Crystal record: CaLaAgSe3 (P21/m)

This crystal was built from CaLaAgTe3 (P21/m) by replacing Te by Se.

Method
Structure relaxed by r2SCAN in our DFT code. Also run on that structure: the hybrid HSE06 (VASP).

Computing times, on virtual CPUs of a shared AMD EPYC server
Method | k-points | One run
r2SCAN (our DFT code) | 3×6×3 | 94 s on 1 CPU
rSCAN (VASP) | 3×6×3 | not given
TASK (VASP) | 3×6×3 | not given
HSE06 (VASP) | 2×3×2 | not given
HISS+SOC (our DFT code) | 2×3×2 | 6.2 min on 4 CPUs
One run is the wall time to compute the 12-atom cell from scratch, at fixed geometry with those k-points, plus any analysis of its bands, orbitals and charges, which differs between methods.

For the thermal conductivity, force constants were fitted to randomly displaced supercells, with k-meshes of their own, for the phonons' Boltzmann equation with three-phonon, four-phonon and isotope scattering. The crystal is perfect, ordered and at its 0 K volume, and conduction and scattering by electrons are left out. With r2SCAN or PBEsol, half of about 90 measured crystals came within a fifth and nine in ten within a factor of 2, not counting the softest and most anharmonic, for which no value is given. Heat that tunnels between modes is added, by Wigner's formula. A learned potential lacks long-range dipole forces, and is typically 10 to 25% from DFT.

Structure
The crystal is monoclinic (P21/m). Its primitive cell in extended XYZ format, in Å:
12
Lattice="8.4757 0 -0.0585 0 4.1408 0 -2.0528 0 8.9882" pbc="T T T"
Ca 4.287 3.106 5.944
Ca 2.136 1.035 2.986
Ag 0.601 3.106 0.743
Ag 5.821 1.035 8.187
Se -0.017 3.106 3.316
Se 6.44 1.035 5.614
Se 4.222 3.106 3.028
Se 2.201 1.035 5.901
Se 6.329 3.106 -0.017
Se 0.094 1.035 8.947
La 0.101 3.106 6.584
La 6.322 1.035 2.345

Stability
At 0 K, r2SCAN finds no imaginary vibration at the zone centre.

Properties
Property | Method and value
Band gap (eV) | r2SCAN gives 1.44, HSE06 gives 1.89
Formation energy (eV/atom) | r2SCAN gives −1.768
Volume per atom (Å³) | r2SCAN gives 26.25
Mean lattice thermal conductivity at 300 K (W/(m K)) | r2SCAN gives 1.37

In r2SCAN the gap is indirect; the valence edge is mainly Se p. Local-orbital LDA in the program CP2K disagrees on the band gap, giving 0.78 eV. PBEsol in our DFT code disagrees on the band gap, giving 0.96 eV. PBEsol in the program GPAW has no result, as it didn't converge within the allowed steps. LDA in the program GPAW has no result, as it didn't converge within the allowed steps.